Relaxed structures: NaBiS2

Films of NaBiS2 with (100) faces were cut to different thicknesses. Each has the bulk's composition, and bare surfaces. Indices refer to the conventional cell of the ordered crystal (Fdd2). On the cubic axes of the simpler crystal in which Na and Bi aren't told apart, (100) is of the type {110}. The in-plane lattice was held at the bulk's, and all atoms relaxed.

The (100) surface of NaBiS2 (Fdd2), 4.1 Å film, relaxed in PBE (GPAW):
8
Lattice="7.1724 -0.0041 0 -2.5295 6.7115 0 0 0 15.1948" pbc="T T F"
S 3.625 0.139 6.729
S 5.885 3.234 6.729
Bi 1.169 1.689 6.805
Na 3.49 5.042 6.801
Bi 4.755 1.687 8.39
Na -0.096 5.044 8.394
S 0.039 0.141 8.465
S 2.299 3.236 8.465

The (100) surface of NaBiS2 (Fdd2), 6.1 Å film, relaxed in PBE (GPAW):
12
Lattice="7.1724 -0.0041 0 -2.5295 6.7115 0 0 0 17.2277" pbc="T T F"
S -0.988 3.189 6.584
S 3.548 0.201 6.675
Na 3.211 5.186 6.67
Bi 1.061 1.753 6.783
S 7.139 -0.002 8.613
Bi 4.672 1.566 8.614
S 2.335 3.323 8.615
Na -0.074 5.075 8.614
Bi 3.588 4.964 10.445
S 3.79 0.034 10.552
Na 1.402 1.478 10.558
S 5.654 3.551 10.644

The (100) surface of NaBiS2 (Fdd2), 8.1 Å film, relaxed in PBE (GPAW):
16
Lattice="7.1724 -0.0041 0 -2.5295 6.7115 0 0 0 19.2606" pbc="T T F"
S 3.584 0.11 6.609
S 5.927 3.263 6.609
Bi 1.169 1.689 6.665
Na 3.49 5.043 6.662
Bi 4.755 1.686 8.254
S 0.031 0.152 8.357
S 2.307 3.226 8.357
Na -0.096 5.045 8.548
Na 1.169 1.689 10.713
S -1.234 3.507 10.903
S 1.042 6.582 10.903
Bi 3.49 5.042 11.007
Na 4.755 1.687 12.599
Bi -0.096 5.045 12.595
S 2.319 3.466 12.652
S 4.662 6.618 12.652
